Relaxed structures from a DFT study of H on Ge's site in GeSi (F-43m)

They can include metastable forms and reference structures, such as a clean host or a free molecule. Learned potentials proposed many of the starting structures, and made any amorphous part.

A periodic cell (Ge63HSi64, charge -2, atomic moments summing to 0.5 μB), relaxed in r2SCAN:
128
Lattice="-11.0936 0 11.0936 0 11.0936 11.0936 -11.0936 11.0936 0" pbc="T T T"
Ge -8.372 11.096 2.722
Si -6.944 6.935 4.15
Si -9.736 9.692 4.118
Si -12.479 12.481 4.13
Si -4.164 4.163 4.152
Ge -2.769 2.768 5.532
Ge -5.552 5.551 5.541
Ge -8.336 8.331 5.526
Ge -16.637 11.088 5.55
Ge -11.093 11.093 5.526
Si -6.941 4.163 6.929
Si -9.709 6.934 6.921
Si -4.164 6.938 6.929
Si -12.479 9.711 6.924
Si -6.937 9.706 6.919
Si -15.255 12.49 6.93
Si -9.71 12.475 6.926
Si -12.484 15.258 6.925
Ge -5.559 2.769 8.323
Ge -8.332 5.545 8.321
Ge -2.774 5.548 8.319
Ge -11.096 8.318 8.317
Ge -5.545 8.331 8.321
Ge -13.87 11.092 8.316
Ge -8.315 11.095 8.318
Ge -11.093 13.868 8.315
Si -9.72 4.139 9.691
Si -12.478 6.926 9.709
Si -6.933 6.935 9.699
Si -15.263 9.711 9.708
Si -9.705 9.706 9.704
Si -4.131 9.705 9.696
Si -18.055 12.483 9.707
Si -12.483 12.483 9.703
Si -6.921 12.477 9.711
Si -15.261 15.258 9.703
Si -9.712 15.26 9.708
Si -12.488 18.043 9.698
Ge -8.303 2.808 11.105
Ge -11.092 5.53 11.095
Ge -5.529 5.569 11.1
Ge -13.869 8.319 11.091
Ge -8.316 8.319 11.096
Ge -16.661 11.094 11.093
Ge -11.095 11.092 11.092
Ge -5.52 11.089 11.09
Ge -13.872 13.868 11.094
Ge -8.319 13.866 11.089
Ge -11.096 16.657 11.091
Ge -13.814 19.459 11.116
H -10.775 0.981 11.408
Si -12.277 20.943 12.242
Si -12.495 4.138 12.467
Si -15.265 6.934 12.477
Si -9.71 6.931 12.477
Si -18.068 9.694 12.452
Si -12.483 9.707 12.482
Si -6.922 9.714 12.474
Si -20.826 12.538 12.454
Si -15.261 12.476 12.476
Si -9.706 12.481 12.48
Si -4.122 12.483 12.472
Si -18.008 15.275 12.482
Si -12.479 15.26 12.475
Si -6.929 15.253 12.482
Si -9.708 18.049 12.48
Si -15.223 18.054 12.472
Ge -11.156 19.452 13.794
Ge -13.774 22.153 13.771
Ge -11.081 2.808 13.883
Ge -13.865 5.545 13.854
Ge -16.661 8.33 13.85
Ge -11.091 8.32 13.871
Ge -13.869 11.095 13.871
Ge -8.319 11.088 13.868
Ge -16.643 13.865 13.87
Ge -11.097 13.866 13.868
Ge -5.537 13.852 13.857
Ge -13.869 16.642 13.872
Ge -8.332 16.64 13.855
Ge -19.405 16.651 13.875
Ge -16.625 19.422 13.867
Si -15.267 9.706 15.249
Si -18.054 12.464 15.226
Si -12.465 18.034 15.24
Si -15.212 20.817 15.225
Si -12.487 6.935 15.254
Si -9.713 9.715 15.265
Si -12.476 12.477 15.265
Si -6.931 12.48 15.256
Si -15.246 15.242 15.263
Si -20.799 15.274 15.272
Si -9.705 15.253 15.258
Si -18.018 18.04 15.262
Ge -13.866 8.33 16.641
Ge -16.644 11.109 16.636
Ge -19.411 13.865 16.637
Ge -8.329 13.853 16.648
Ge -16.637 16.637 16.644
Ge -11.105 16.629 16.643
Ge -13.863 19.406 16.632
Ge -11.086 5.569 16.657
Ge -11.097 11.09 16.667
Ge -13.861 13.861 16.663
Ge -19.413 19.422 16.655
Si -18.018 15.243 18.034
Si -15.247 18.022 18.034
Si -12.492 9.706 18.055
Si -15.229 12.453 18.051
Si -9.716 12.486 18.063
Si -12.451 15.223 18.062
Si -20.808 18.053 18.056
Si -18.056 20.817 18.068
Ge -16.617 13.861 19.419
Ge -19.409 16.642 19.412
Ge -13.862 16.621 19.418
Ge -16.649 19.406 19.418
Ge -13.806 11.133 19.474
Ge -11.148 13.782 19.493
Ge -22.165 19.457 19.464
Ge -19.508 22.157 19.504
Si -15.216 15.221 20.828
Si -18.042 18.035 20.815
Si -12.251 12.204 21.023
Si -21.035 20.942 20.996
Ge -13.785 13.778 22.133
Ge -19.488 19.453 22.128
Ge -16.637 16.629 22.175

A periodic cell (Ge26HSi27, atomic moments summing to 0.4 μB), relaxed in r2SCAN:
54
Lattice="-8.3202 0 8.3202 0 8.3202 8.3202 -8.3202 8.3202 0" pbc="T T T"
Ge -2.82 5.511 2.724
Ge -8.316 11.075 2.783
Si -4.203 4.134 4.128
Si -6.941 6.955 4.135
Si -9.735 9.686 4.128
Ge -2.815 2.742 5.513
Ge -5.607 5.511 5.512
Ge -0.017 5.495 5.495
Ge -8.338 8.325 5.535
Ge -5.503 11.087 5.592
Ge -2.58 8.213 5.753
Si -6.968 4.114 6.945
Si -9.721 6.938 6.931
Si -4.211 6.862 6.908
Si -12.519 9.689 6.916
Si -6.948 9.708 6.928
Si -9.754 12.464 6.896
Ge -8.335 5.537 8.316
Ge -2.829 5.5 8.315
Ge -11.115 8.326 8.315
Ge -5.574 8.285 8.293
Ge -13.857 11.086 8.336
Ge -8.355 11.097 8.293
H -15.832 8.684 9.109
Si -9.788 15.408 9.468
Si -4.199 9.708 9.65
Si -7.007 12.557 9.647
Si -9.707 4.115 9.685
Si -6.951 6.916 9.705
Si -12.515 6.953 9.709
Si -9.721 9.71 9.704
Si -12.474 12.438 9.748
Si -15.078 9.734 9.883
Ge -2.818 8.335 11.035
Ge -5.627 11.155 11.027
Ge -8.377 14.031 10.959
Ge -8.36 8.288 11.082
Ge -13.88 13.845 11.092
Ge -11.051 11.093 11.15
Ge -13.698 8.354 11.272
Si -9.747 6.862 12.441
Si -7.002 9.711 12.457
Si -15.226 12.432 12.489
Si -9.68 12.561 12.459
Si -12.511 15.268 12.458
Si -12.272 9.69 12.696
Ge -5.612 8.337 13.833
Ge -8.39 11.09 13.899
Ge -11.121 13.898 13.851
Si -15.501 15.407 15.171
Si -12.523 12.564 15.282
Si -9.113 8.537 15.85
Ge -11.093 11.108 16.595
Ge -14.02 14.034 16.598

A periodic cell (Ge26HSi27, charge -1), relaxed in r2SCAN:
54
Lattice="-8.3202 0 8.3202 0 8.3202 8.3202 -8.3202 8.3202 0" pbc="T T T"
Ge -2.765 5.527 2.792
Si -6.893 6.913 4.149
Si -9.686 9.674 4.13
Si -4.145 4.128 4.179
Ge -8.308 8.279 5.534
Ge -11.113 11.005 5.542
Ge -5.543 11.069 5.537
Ge -5.524 5.528 5.566
Ge -2.734 8.309 5.583
Ge -8.3 13.815 5.594
Si -6.914 4.13 6.946
Si -9.706 6.915 6.935
Si -6.923 9.671 6.93
Si -9.727 12.401 6.918
Si -4.111 6.897 6.956
Si -12.525 9.664 6.963
H -8.682 0.915 7.946
Ge -8.32 5.519 8.322
Ge -11.11 8.277 8.334
Ge -5.524 8.287 8.317
Ge -8.312 11.049 8.328
Ge -11.021 13.84 8.348
Ge -5.599 13.871 8.339
Ge -13.931 11.007 8.38
Si -9.391 15.289 9.43
Si -15.458 9.446 9.542
Si -9.698 4.133 9.728
Si -12.502 6.914 9.744
Si -6.931 6.917 9.708
Si -9.711 9.671 9.716
Si -4.128 9.687 9.692
Si -12.497 12.447 9.694
Si -6.901 12.411 9.738
Ge -16.588 11.02 11.045
Ge -8.293 13.875 11.044
Ge -10.96 16.608 10.959
Ge -8.324 8.286 11.113
Ge -13.9 8.368 11.066
Ge -5.516 11.026 11.127
Ge -11.105 11.072 11.092
Ge -13.862 13.845 11.095
Si -9.723 12.514 12.428
Si -9.688 6.892 12.521
Si -12.465 9.665 12.493
Si -6.953 9.687 12.512
Si -15.259 12.442 12.462
Si -12.492 15.266 12.462
Ge -8.347 11.145 13.829
Ge -11.113 13.881 13.846
Ge -14.005 16.6 13.992
Si -9.713 9.773 15.242
Si -12.525 12.51 15.236
Si -15.536 15.25 15.524
Ge -11.128 11.138 16.617

A periodic cell (Ge26HSi27, charge +1), relaxed in HSE06:
54
Lattice="-8.3202 0 8.3202 0 8.3202 8.3202 -8.3202 8.3202 0" pbc="T T T"
Ge -5.495 5.513 0.049
Ge -8.328 11.037 2.742
Ge -2.749 0.036 2.777
Ge -5.513 2.751 2.792
Ge -8.262 5.514 2.81
Ge -2.736 5.513 2.792
Ge -5.519 8.284 2.788
Si -4.133 4.146 4.173
Si -6.895 6.915 4.195
Si -9.68 9.698 4.194
Ge -5.544 11.077 5.547
Ge -5.529 0.039 5.555
Ge -11.072 5.543 5.554
Ge -5.514 5.514 5.568
Ge -0.005 5.556 5.56
Ge -8.293 8.297 5.561
Ge -11.065 11.092 5.561
Si -6.93 4.143 6.93
Si -9.683 6.923 6.943
Si -4.148 6.94 6.93
Si -12.433 9.698 6.948
Si -6.918 9.698 6.941
Si -9.675 12.469 6.951
Ge -8.304 5.524 8.321
Ge -2.738 5.563 8.302
Ge -11.064 8.297 8.333
Ge -5.534 8.305 8.321
Ge -13.889 11.034 8.296
Ge -8.293 11.079 8.332
Si -9.693 4.143 9.696
Si -12.43 6.917 9.733
Si -6.927 6.928 9.697
Si -15.242 9.594 9.713
Si -9.684 9.698 9.707
Si -4.151 9.704 9.693
Si -6.903 12.448 9.725
Si -12.482 12.456 9.718
Si -9.694 15.18 9.809
Ge -5.548 5.536 11.078
Ge -8.303 8.305 11.09
Ge -11.079 11.078 11.082
Si -9.695 6.941 12.477
Si -12.477 9.711 12.469
Si -6.934 9.706 12.473
Si -15.228 12.454 12.464
Si -9.713 12.467 12.48
Si -12.469 15.211 12.476
Ge -11.101 8.316 13.845
Ge -8.316 11.093 13.853
Si -9.753 9.739 15.191
Si -12.465 12.466 15.233
Si -15.128 15.162 15.234
H -8.883 8.887 16.059
Ge -11.092 11.092 16.633

A periodic cell (Ge26HSi27, net moment 1 μB), relaxed in HSE06:
54
Lattice="-8.3202 0 8.3202 0 8.3202 8.3202 -8.3202 8.3202 0" pbc="T T T"
Ge -5.525 5.529 0.025
Ge -11.018 8.327 2.73
Ge -8.291 11.031 2.741
Ge -5.508 2.74 2.798
Ge -8.276 5.526 2.783
Ge -2.74 5.524 2.789
Si -4.129 4.146 4.176
Si -6.892 6.918 4.174
Si -9.675 9.696 4.172
Ge -8.315 2.791 5.525
Ge -11.079 5.549 5.547
Ge -5.535 11.075 5.542
Ge -5.514 5.523 5.565
Ge -13.898 8.321 5.606
Ge -8.292 8.294 5.553
Ge -11.073 11.066 5.558
Ge -8.297 13.855 5.57
Si -6.913 4.139 6.939
Si -9.682 6.921 6.942
Si -4.128 6.925 6.94
Si -6.912 9.692 6.939
Si -9.684 12.454 6.939
Si -12.459 9.69 6.952
Ge -11.097 2.789 8.312
Ge -8.302 5.521 8.325
Ge -11.073 8.293 8.333
Ge -5.524 8.3 8.322
Ge -13.893 11.026 8.329
Ge -8.293 11.074 8.332
Ge -11.048 13.861 8.323
Si -15.326 9.543 9.634
Si -9.685 4.138 9.715
Si -12.454 6.917 9.732
Si -6.92 6.923 9.705
Si -9.685 9.691 9.711
Si -4.136 9.699 9.698
Si -12.484 12.448 9.706
Si -6.895 12.444 9.728
Si -9.585 15.226 9.674
Ge -13.862 8.318 11.084
Ge -8.302 8.3 11.101
Ge -11.083 11.074 11.087
Ge -13.857 13.849 11.088
Si -9.683 6.924 12.497
Si -12.472 9.69 12.473
Si -6.927 9.698 12.49
Si -15.239 12.449 12.464
Si -9.709 12.48 12.467
Si -12.471 15.236 12.474
Ge -11.081 8.315 13.863
Si -9.737 9.763 15.204
Si -12.476 12.479 15.239
Si -15.284 15.222 15.356
H -8.834 8.97 16.102

A periodic cell (Ge26HSi27, charge -1), relaxed in HSE06:
54
Lattice="-8.3202 0 8.3202 0 8.3202 8.3202 -8.3202 8.3202 0" pbc="T T T"
Ge -5.585 8.306 2.739
Ge -2.798 5.524 2.751
Si -4.176 4.129 4.14
Si -6.952 6.895 4.12
Si -9.682 9.686 4.129
Ge -5.558 5.524 5.527
Ge -8.315 8.283 5.531
Ge -11.13 11.018 5.509
Ge -5.533 11.071 5.551
Ge -8.361 13.871 5.595
Si -6.948 4.133 6.909
Si -9.71 6.915 6.932
Si -4.144 6.917 6.894
Si -6.928 9.673 6.926
Si -9.741 12.4 6.9
Si -12.513 9.685 6.955
Ge -8.32 5.518 8.319
Ge -11.112 8.283 8.324
Ge -5.531 8.278 8.308
Ge -8.327 11.047 8.314
Ge -13.826 11.15 8.339
Ge -5.618 13.84 8.289
Ge -11.042 13.866 8.287
H -7.929 0.904 8.724
Si -9.42 15.244 9.421
Si -9.73 4.13 9.688
Si -12.53 6.897 9.684
Si -6.934 6.916 9.706
Si -9.717 9.672 9.711
Si -4.119 9.675 9.672
Si -15.234 9.798 9.733
Si -6.918 12.41 9.719
Si -12.428 12.514 9.729
Ge -8.343 13.817 11.048
Ge -10.952 16.609 10.956
Ge -8.332 8.28 11.106
Ge -5.532 11.01 11.095
Ge -11.094 11.068 11.106
Ge -16.619 11.157 11.138
Ge -13.847 13.881 11.114
Si -9.751 6.915 12.485
Si -12.496 9.668 12.467
Si -6.962 9.683 12.507
Si -9.697 12.441 12.502
Si -15.233 12.519 12.54
Si -12.465 15.267 12.5
Ge -11.065 8.361 13.89
Ge -8.381 11.009 13.925
Ge -11.098 13.84 13.867
Ge -14.011 16.615 14.004
Si -12.463 12.446 15.272
Si -9.5 9.426 15.424
Si -15.584 15.282 15.536
Ge -11.021 10.998 16.571

A periodic cell (Ge26HSi27, charge -2, net moment 1 μB), relaxed in HSE06:
54
Lattice="-8.3202 0 8.3202 0 8.3202 8.3202 -8.3202 8.3202 0" pbc="T T T"
Ge -5.549 5.568 0.023
Ge -0.045 2.69 2.712
Ge -5.568 2.827 2.818
Ge -8.354 5.618 2.814
Ge -11.062 8.365 2.79
Si -4.18 4.23 4.212
Si -6.912 6.987 4.185
Si -9.749 9.77 4.234
Ge -2.815 2.833 5.629
Ge -11.093 5.544 5.575
Ge -5.539 5.618 5.621
Ge -8.332 8.344 5.577
Ge -5.533 11.086 5.553
Ge -8.369 2.739 5.662
Si -6.928 4.173 6.964
Si -9.716 6.955 6.968
Si -4.094 6.997 6.983
Si -12.533 9.729 6.978
Si -6.931 9.732 6.968
Si -9.7 12.545 6.976
Ge -11.062 2.765 8.321
Ge -8.336 5.544 8.357
Ge -11.118 8.336 8.351
Ge -5.53 8.345 8.363
Ge -14.027 10.976 8.395
Ge -8.322 11.122 8.354
Ge -10.98 14.001 8.418
Si -15.775 9.386 9.438
Si -6.937 6.952 9.729
Si -9.721 9.736 9.737
Si -4.162 9.772 9.75
Si -12.484 12.456 9.67
Si -6.96 12.545 9.75
Si -9.472 15.548 9.701
Si -9.762 4.199 9.76
Si -12.554 7.017 9.758
Ge -14.015 8.477 11.03
Ge -11.132 5.626 11.13
Ge -8.323 8.338 11.124
Ge -11.115 11.109 11.136
Ge -13.858 13.837 11.075
Si -15.26 12.397 12.41
Si -9.727 6.993 12.539
Si -12.475 9.66 12.506
Si -6.958 9.754 12.523
Si -9.689 12.474 12.527
Si -12.45 15.239 12.451
Ge -8.315 5.481 13.784
Ge -5.509 8.325 13.821
Ge -10.981 8.454 14.014
Si -15.199 15.169 15.123
Si -12.483 12.481 15.29
Si -9.45 9.575 15.613
H -16.174 16.076 15.809

A periodic cell (Ge26HSi27, charge -3), relaxed in HSE06:
54
Lattice="-8.3202 0 8.3202 0 8.3202 8.3202 -8.3202 8.3202 0" pbc="T T T"
Ge -2.661 2.621 0.072
Ge -8.318 11.06 2.742
Ge -5.614 2.818 2.811
Si -6.975 6.973 4.089
Si -4.203 4.223 4.186
Si -9.752 9.743 4.159
Ge -8.349 8.329 5.535
Ge -8.323 13.857 5.542
Ge -2.802 2.815 5.573
Ge -5.605 5.619 5.556
Ge -5.515 11.057 5.554
Si -6.963 4.152 6.901
Si -9.719 6.931 6.944
Si -4.144 6.97 6.921
Si -6.947 9.707 6.944
Si -12.515 9.738 6.958
Si -9.737 12.537 6.976
Ge -13.784 5.48 8.315
Ge -8.337 5.521 8.34
Ge -11.109 8.328 8.33
Ge -5.548 8.319 8.345
Ge -8.332 11.109 8.329
Ge -5.655 2.73 8.361
Ge -2.776 5.619 8.395
Si -15.608 9.56 9.44
Si -9.615 15.589 9.455
Si -6.948 6.93 9.73
Si -12.536 6.988 9.733
Si -9.721 9.725 9.734
Si -12.496 12.444 9.694
Si -6.972 12.552 9.713
Si -9.754 4.184 9.768
Si -4.203 9.74 9.776
Ge -14.005 8.452 10.998
Ge -8.445 13.996 10.979
Ge -11.115 5.623 11.139
Ge -8.325 8.326 11.133
Ge -11.11 11.094 11.149
Ge -13.87 13.83 11.104
Ge -11.084 16.61 11.065
Si -12.46 9.62 12.507
Si -15.266 12.436 12.489
Si -9.614 12.45 12.492
Si -12.435 15.22 12.468
Si -9.742 7.01 12.571
Si -6.98 9.753 12.55
Ge -13.813 16.631 13.816
Ge -11.059 13.799 13.869
Ge -8.447 10.954 14.048
Ge -10.961 8.479 14.079
Si -15.117 15.17 15.175
Si -12.374 12.361 15.301
Si -9.293 9.289 15.92
H -15.887 16.115 16.029

A periodic cell (Ge26HSi27, charge +1), relaxed in DD-RSH-CAM:
54
Lattice="-8.3202 0 8.3202 0 8.3202 8.3202 -8.3202 8.3202 0" pbc="T T T"
Ge -5.503 5.522 0.046
Ge -8.323 11.028 2.733
Ge -2.742 0.033 2.772
Ge -5.513 2.749 2.791
Ge -8.265 5.523 2.802
Ge -2.735 5.513 2.792
Ge -5.529 8.288 2.778
Si -4.133 4.146 4.173
Si -6.894 6.916 4.194
Si -9.679 9.699 4.192
Ge -5.544 11.079 5.545
Ge -5.535 0.036 5.562
Ge -11.074 5.544 5.553
Ge -5.514 5.513 5.569
Ge -8.293 8.297 5.56
Ge -11.064 11.092 5.563
Ge -8.32 13.884 5.566
Si -6.93 4.141 6.931
Si -9.683 6.923 6.943
Si -4.145 6.94 6.931
Si -12.435 9.698 6.948
Si -6.918 9.698 6.941
Si -9.675 12.473 6.951
Ge -8.304 5.523 8.321
Ge -11.065 8.297 8.333
Ge -5.534 8.305 8.321
Ge -13.898 11.026 8.3
Ge -8.293 11.081 8.332
Ge -11.052 13.89 8.306
Si -9.691 4.14 9.696
Si -12.431 6.918 9.734
Si -6.927 6.927 9.697
Si -15.268 9.57 9.686
Si -9.685 9.699 9.708
Si -4.149 9.703 9.692
Si -6.903 12.45 9.725
Si -12.484 12.455 9.711
Si -9.672 15.205 9.784
Ge -5.548 5.534 11.078
Ge -8.303 8.305 11.09
Ge -11.081 11.079 11.081
Si -9.694 6.941 12.479
Si -12.479 9.707 12.467
Si -6.934 9.705 12.475
Si -15.235 12.454 12.462
Si -9.71 12.469 12.479
Si -12.47 15.216 12.475
Ge -11.096 8.319 13.85
Ge -8.319 11.088 13.859
Si -9.732 9.717 15.211
Si -12.466 12.467 15.236
Si -15.153 15.189 15.258
H -8.863 8.869 16.079
Ge -11.086 11.087 16.63

A periodic cell (Ge26HSi27, net moment 1 μB), relaxed in DD-RSH-CAM:
54
Lattice="-8.3202 0 8.3202 0 8.3202 8.3202 -8.3202 8.3202 0" pbc="T T T"
Ge -5.533 5.538 0.022
Ge -11.013 8.323 2.726
Ge -5.509 2.738 2.798
Ge -8.282 5.537 2.774
Ge -2.739 5.525 2.789
Si -4.129 4.146 4.176
Si -6.891 6.919 4.17
Si -9.673 9.697 4.168
Ge -8.318 2.787 5.531
Ge -11.08 5.55 5.546
Ge -5.515 5.524 5.566
Ge -13.902 8.319 5.612
Ge -8.291 8.295 5.551
Ge -11.071 11.066 5.558
Ge -8.29 13.865 5.58
Si -6.911 4.135 6.942
Si -9.682 6.922 6.943
Si -4.124 6.924 6.942
Si -6.912 9.693 6.939
Si -9.684 12.459 6.94
Si -12.462 9.692 6.953
Ge -11.092 2.784 8.31
Ge -8.301 5.519 8.325
Ge -11.075 8.293 8.334
Ge -5.523 8.3 8.322
Ge -13.905 11.013 8.34
Ge -8.293 11.076 8.332
Ge -11.039 13.87 8.332
Si -15.36 9.505 9.597
Si -9.682 4.134 9.716
Si -12.457 6.919 9.734
Si -6.918 6.922 9.706
Si -9.686 9.692 9.711
Si -4.133 9.697 9.698
Si -12.486 12.447 9.698
Si -6.895 12.447 9.729
Si -9.564 15.257 9.651
Ge -16.602 11.017 11.047
Ge -13.876 8.327 11.07
Ge -8.303 8.299 11.102
Ge -11.086 11.076 11.087
Ge -13.856 13.846 11.089
Si -9.682 6.923 12.5
Si -12.474 9.684 12.47
Si -6.928 9.697 12.493
Si -15.247 12.447 12.462
Si -9.706 12.481 12.465
Si -12.472 15.242 12.473
Ge -11.076 8.318 13.868
Ge -13.856 11.076 13.859
Si -9.717 9.742 15.224
Si -12.478 12.48 15.242
Si -15.301 15.252 15.378
H -8.816 8.954 16.121

A periodic cell (Ge26HSi27, charge -1), relaxed in DD-RSH-CAM:
54
Lattice="-8.3202 0 8.3202 0 8.3202 8.3202 -8.3202 8.3202 0" pbc="T T T"
Ge -5.591 8.308 2.734
Ge -2.798 5.525 2.75
Si -4.177 4.13 4.139
Si -6.955 6.893 4.116
Si -9.683 9.684 4.125
Ge -5.559 5.526 5.527
Ge -8.315 8.283 5.53
Ge -11.13 11.015 5.508
Ge -5.53 11.071 5.551
Ge -8.353 13.88 5.604
Si -6.949 4.129 6.907
Si -9.71 6.914 6.932
Si -4.139 6.916 6.894
Si -6.928 9.674 6.926
Si -9.743 12.403 6.897
Si -12.516 9.683 6.953
Ge -8.32 5.516 8.319
Ge -11.114 8.283 8.325
Ge -5.529 8.277 8.307
Ge -13.829 11.146 8.342
Ge -8.328 11.051 8.313
Ge -5.625 13.846 8.28
Ge -11.034 13.875 8.294
H -7.942 0.894 8.711
Si -9.413 15.268 9.417
Si -9.731 4.127 9.687
Si -12.534 6.896 9.681
Si -6.934 6.917 9.706
Si -9.716 9.673 9.711
Si -4.117 9.674 9.672
Si -15.25 9.782 9.716
Si -6.918 12.414 9.719
Si -12.427 12.516 9.728
Ge -8.352 13.823 11.042
Ge -10.952 16.603 10.954
Ge -8.333 8.279 11.108
Ge -5.533 11.009 11.094
Ge -11.094 11.067 11.109
Ge -16.616 11.154 11.135
Ge -13.845 13.883 11.117
Si -9.751 6.914 12.49
Si -12.495 9.662 12.469
Si -6.962 9.682 12.51
Si -9.693 12.44 12.504
Si -15.234 12.521 12.541
Si -12.463 15.274 12.501
Ge -11.055 8.369 13.901
Ge -8.389 11 13.932
Ge -11.099 13.839 13.866
Ge -14.013 16.609 14.004
Si -12.461 12.446 15.276
Si -9.482 9.41 15.445
Si -15.586 15.306 15.543
Ge -11.015 10.99 16.565

A periodic cell (Ge26HSi27, charge -2, net moment 1 μB), relaxed in DD-RSH-CAM:
54
Lattice="-8.3202 0 8.3202 0 8.3202 8.3202 -8.3202 8.3202 0" pbc="T T T"
Ge -5.558 5.576 0.02
Ge -0.043 2.669 2.692
Ge -5.577 2.833 2.822
Ge -8.364 5.632 2.811
Ge -11.05 8.362 2.78
Si -4.185 4.235 4.216
Si -6.91 6.997 4.175
Si -9.752 9.775 4.234
Ge -2.816 2.838 5.636
Ge -11.089 5.535 5.574
Ge -5.546 5.63 5.622
Ge -8.335 8.344 5.577
Ge -8.37 2.729 5.679
Si -6.922 4.168 6.968
Si -9.719 6.952 6.972
Si -4.094 6.999 6.985
Si -12.536 9.729 6.981
Si -6.93 9.732 6.966
Si -9.698 12.553 6.979
Ge -11.051 2.754 8.325
Ge -8.335 5.54 8.36
Ge -11.121 8.338 8.355
Ge -5.529 8.35 8.368
Ge -14.023 10.977 8.403
Ge -8.322 11.123 8.354
Ge -10.975 14.014 8.422
Si -15.798 9.36 9.4
Si -6.933 6.948 9.733
Si -9.72 9.736 9.742
Si -12.478 12.456 9.663
Si -9.454 15.571 9.674
Si -9.763 4.197 9.766
Si -12.563 7.021 9.76
Si -4.163 9.777 9.76
Si -6.968 12.553 9.751
Ge -14.025 8.498 11.015
Ge -11.135 5.632 11.13
Ge -8.322 8.335 11.128
Ge -11.121 11.107 11.14
Ge -13.853 13.829 11.077
Si -15.264 12.377 12.399
Si -12.437 15.238 12.445
Si -9.728 6.993 12.547
Si -12.475 9.649 12.508
Si -6.959 9.752 12.532
Si -9.682 12.463 12.527
Ge -8.307 5.474 13.776
Ge -5.504 8.316 13.819
Ge -13.846 11.085 13.872
Ge -10.973 8.459 14.025
Si -15.216 15.183 15.125
Si -12.478 12.476 15.299
Si -9.426 9.543 15.65
H -16.196 16.1 15.778

A periodic cell (Ge26HSi27, charge -3), relaxed in DD-RSH-CAM:
54
Lattice="-8.3202 0 8.3202 0 8.3202 8.3202 -8.3202 8.3202 0" pbc="T T T"
Ge -2.663 2.623 0.072
Ge -8.318 11.055 2.741
Ge -5.616 2.821 2.812
Si -6.975 6.974 4.086
Si -4.202 4.223 4.186
Si -9.753 9.74 4.161
Ge -0.007 5.535 5.541
Ge -8.347 8.327 5.535
Ge -2.801 2.817 5.573
Ge -5.603 5.621 5.555
Ge -5.515 11.054 5.552
Si -6.96 4.151 6.901
Si -9.719 6.933 6.945
Si -4.141 6.972 6.923
Si -6.946 9.706 6.944
Si -12.513 9.74 6.958
Si -9.738 12.536 6.979
Ge -13.782 5.478 8.321
Ge -8.335 5.52 8.337
Ge -11.109 8.329 8.332
Ge -5.549 8.317 8.345
Ge -8.332 11.107 8.33
Ge -5.656 2.724 8.364
Ge -11.092 13.941 8.401
Si -15.616 9.553 9.433
Si -9.604 15.597 9.447
Si -6.948 6.928 9.729
Si -12.537 6.992 9.735
Si -9.722 9.727 9.736
Si -12.498 12.445 9.694
Si -6.976 12.552 9.714
Si -9.751 4.187 9.767
Si -4.206 9.738 9.777
Ge -14.009 8.459 10.994
Ge -8.451 13.998 10.977
Ge -11.117 5.623 11.139
Ge -8.323 8.327 11.131
Ge -13.872 13.829 11.105
Ge -11.082 16.607 11.064
Ge -11.112 11.095 11.152
Si -12.458 9.615 12.507
Si -15.266 12.435 12.49
Si -9.611 12.449 12.494
Si -12.435 15.217 12.47
Si -9.741 7.012 12.567
Si -6.981 9.755 12.55
Ge -13.813 16.635 13.816
Ge -11.056 13.798 13.87
Ge -10.953 8.483 14.083
Ge -8.451 10.947 14.055
Si -15.113 15.165 15.172
Si -12.375 12.361 15.298
Si -9.295 9.294 15.918
H -15.896 16.115 16.027

A periodic cell (Ge26HSi27, charge -2, atomic moments summing to 0.5 μB), relaxed in r2SCAN:
54
Lattice="-8.3202 0 8.3202 0 8.3202 8.3202 -8.3202 8.3202 0" pbc="T T T"
Ge -5.549 5.568 0.023
Ge -0.045 2.69 2.712
Ge -5.568 2.827 2.818
Ge -8.354 5.618 2.814
Ge -11.062 8.365 2.79
Si -4.18 4.23 4.212
Si -6.912 6.987 4.185
Si -9.749 9.77 4.234
Ge -2.815 2.833 5.629
Ge -11.093 5.544 5.575
Ge -5.539 5.618 5.621
Ge -8.332 8.344 5.577
Ge -5.533 11.086 5.553
Ge -8.369 2.739 5.662
Si -6.928 4.173 6.964
Si -9.716 6.955 6.968
Si -4.094 6.997 6.983
Si -12.533 9.729 6.978
Si -6.931 9.732 6.968
Si -9.7 12.545 6.976
Ge -11.062 2.765 8.321
Ge -8.336 5.544 8.357
Ge -11.118 8.336 8.351
Ge -5.53 8.345 8.363
Ge -14.027 10.976 8.395
Ge -8.322 11.122 8.354
Ge -10.98 14.001 8.418
Si -15.775 9.386 9.438
Si -6.937 6.952 9.729
Si -9.721 9.736 9.737
Si -4.162 9.772 9.75
Si -12.484 12.456 9.67
Si -6.96 12.545 9.75
Si -9.472 15.548 9.701
Si -9.762 4.199 9.76
Si -12.554 7.017 9.758
Ge -14.015 8.477 11.03
Ge -11.132 5.626 11.13
Ge -8.323 8.338 11.124
Ge -11.115 11.109 11.136
Ge -13.858 13.837 11.075
Si -15.26 12.397 12.41
Si -9.727 6.993 12.539
Si -12.475 9.66 12.506
Si -6.958 9.754 12.523
Si -9.689 12.474 12.527
Si -12.45 15.239 12.451
Ge -8.315 5.481 13.784
Ge -5.509 8.325 13.821
Ge -10.981 8.454 14.014
Si -15.199 15.169 15.123
Si -12.483 12.481 15.29
Si -9.45 9.575 15.613
H -16.174 16.076 15.809
